Relaxed structures: YTiF6

Films of YTiF6 with (001) faces were cut to different thicknesses. Each has the bulk's composition, and bare surfaces. The in-plane lattice was held at the bulk's, and all atoms relaxed.

The (001) surface of YTiF6 (Fm-3m), 4.1 Å film, spin-polarized, relaxed in r2SCAN:
8
Lattice="5.8536 0 0 0 5.8536 0 0 0 16.9172" pbc="T T F"
F 0 0 6.624
Ti 0 0 8.459
F 1.455 1.455 8.459
F 4.398 1.455 8.459
Y 2.927 2.927 8.459
F 1.455 4.398 8.459
F 4.398 4.398 8.459
F 0 0 10.293

The (001) surface of YTiF6 (Fm-3m), 4.1 Å film, spin-polarized, relaxed in PBEsol:
8
Lattice="5.831 0 0 0 5.831 0 0 0 16.9172" pbc="T T F"
F 0 0 6.645
Ti 0 0 8.459
F 1.432 1.432 8.459
F 4.399 1.432 8.459
Y 2.916 2.916 8.459
F 1.432 4.399 8.459
F 4.399 4.399 8.459
F 0 0 10.272

The (001) surface of YTiF6 (Fm-3m), 8.2 Å film, spin-polarized, relaxed in r2SCAN:
16
Lattice="5.8536 0 0 0 5.8536 0 0 0 21.0403" pbc="T T F"
F 0 0 6.387
Ti 0 0 8.158
F 1.432 1.432 8.366
F 4.422 1.432 8.366
F 1.432 4.422 8.366
F 4.422 4.422 8.366
Y 2.927 2.927 8.722
F 0 0 10.223
F 2.927 2.927 10.818
Y 0 0 12.318
F 1.495 1.495 12.674
F 4.359 1.495 12.674
F 1.495 4.359 12.674
F 4.359 4.359 12.674
Ti 2.927 2.927 12.883
F 2.927 2.927 14.654

The (001) surface of YTiF6 (Fm-3m), 8.2 Å film, spin-polarized, relaxed in PBEsol:
16
Lattice="5.831 0 0 0 5.831 0 0 0 21.0403" pbc="T T F"
F 0 0 6.393
Ti 0 0 8.157
F 1.428 1.428 8.363
F 4.403 1.428 8.363
F 1.428 4.403 8.363
F 4.403 4.403 8.363
Y 2.916 2.916 8.732
F 0 0 10.225
F 2.916 2.916 10.816
Y 0 0 12.308
F 1.488 1.488 12.677
F 4.343 1.488 12.677
F 1.488 4.343 12.677
F 4.343 4.343 12.677
Ti 2.916 2.916 12.883
F 2.916 2.916 14.647

The (001) surface of YTiF6 (Fm-3m), 12.4 Å film, spin-polarized, relaxed in r2SCAN:
24
Lattice="5.8536 0 0 0 5.8536 0 0 0 25.1634" pbc="T T F"
F 0 0 6.536
Ti 0 0 8.322
F 1.422 1.422 8.381
F 4.431 1.422 8.381
F 1.422 4.431 8.381
F 4.431 4.431 8.381
Y 2.927 2.927 8.535
F 0 0 10.361
F 2.927 2.927 10.6
Y 0 0 12.582
F 1.535 1.535 12.582
F 4.318 1.535 12.582
Ti 2.927 2.927 12.582
F 1.535 4.318 12.582
F 4.318 4.318 12.582
F 2.927 2.927 14.563
F 0 0 14.802
Y 2.927 2.927 16.628
Ti 0 0 16.842
F 1.422 1.422 16.782
F 4.431 1.422 16.782
F 1.422 4.431 16.782
F 4.431 4.431 16.782
F 0 0 18.627

The (001) surface of YTiF6 (Fm-3m), 12.4 Å film, spin-polarized, relaxed in PBEsol:
24
Lattice="5.831 0 0 0 5.831 0 0 0 25.1634" pbc="T T F"
F 0 0 6.552
Ti 0 0 8.332
F 1.416 1.416 8.38
F 4.415 1.416 8.38
F 1.416 4.415 8.38
F 4.415 4.415 8.38
Y 2.916 2.916 8.558
F 0 0 10.359
F 2.916 2.916 10.604
Y 0 0 12.582
F 1.525 1.525 12.582
F 4.306 1.525 12.582
Ti 2.916 2.916 12.582
F 1.525 4.306 12.582
F 4.306 4.306 12.582
F 2.916 2.916 14.559
F 0 0 14.804
Y 2.916 2.916 16.605
Ti 0 0 16.832
F 1.416 1.416 16.784
F 4.415 1.416 16.784
F 1.416 4.415 16.784
F 4.415 4.415 16.784
F 0 0 18.611
